Tetragonal TaCr7 from first principles

This crystal was modelled from VCr7 (I4/mmm) by replacing V by Ta.

How was it computed?
r2SCAN: meta-GGA DFT (our DFT code), gave the structure
HSE06: hybrid DFT (our DFT code), relaxed for itself
PBEsol: plane-wave DFT (our DFT code), relaxed for itself
PBEsol+SOC: plane-wave DFT (VASP), at the r2SCAN geometry

Computing times, on virtual CPUs of a shared AMD EPYC server
Method | k-points | One run
r2SCAN (our DFT code) | 10×10×10 | 61 s on 1 CPU
r2SCAN (VASP) | 10×10×10 | not given
PBEsol (our DFT code) | 10×10×10 | 40 s on 1 CPU
PBEsol+SOC (VASP) | 10×10×10 | not given
r2SCAN-L (VASP) | 10×10×10 | not given
r2SCAN+rVV10 (our DFT code) | 10×10×10 | 48 s on 1 CPU
HSE03 (our DFT code) | 8×8×8 | 80 s on 8 CPUs
HSE06 (our DFT code) | 8×8×8 | 53 s on 8 CPUs
One run is the wall time to compute the 8-atom cell from scratch, at fixed geometry with those k-points, plus any analysis of its bands, orbitals and charges, which differs between methods.

The properties listed below are for a state with no moment on Cr. HSE06 tends to make a metal's bands too wide and its moments too large, so a GGA is often nearer to measurement. The density of states is a broadened average over interpolated bands, and can be 20% or more from the value at the Fermi level itself. A review of the runs doubts the formation energy from r2SCAN (our DFT code), r2SCAN+rVV10 (our DFT code) and HSE06 (our DFT code), as a missing or small moment may come from starting with too little spin, or none.

Where are the atoms?
Tetragonal, I4/mmm (No. 139), with a = 4.092 Å, c = 11.651 Å
Ta 2a (0, 0, 0)
Cr 2b (0, 0, 1/2), 4e (0, 0, 0.2502), 8g (0, 1/2, 0.1305)

What does the calculation predict?
Property | Method and value
Formation energy (eV/atom) | r2SCAN gives 0.284, HSE06 gives 0.963, PBEsol gives 0.055
Volume per atom (Å³) | r2SCAN gives 12.19, HSE06 gives 12.00, PBEsol gives 11.99
Bulk modulus (GPa) | PBEsol gives 265
Density of states at E_F (states/eV per atom) | r2SCAN gives 0.56, HSE06 gives 0.44, PBEsol gives 0.63, PBEsol+SOC gives 0.65
Shear modulus (GPa) | PBEsol gives 113
Debye temperature from elasticity (K) | PBEsol gives 504
Highest phonon at Γ (cm⁻¹) | r2SCAN gives 340, HSE06 gives 364, PBEsol gives 332

It has no band gap in r2SCAN, and the states at the Fermi level are mainly Cr d. It has none in HSE03 or HSE06 either.

What is known of its stability?
At 0 K, r2SCAN finds no imaginary vibration at the zone centre. In r2SCAN it is unstable against its elements.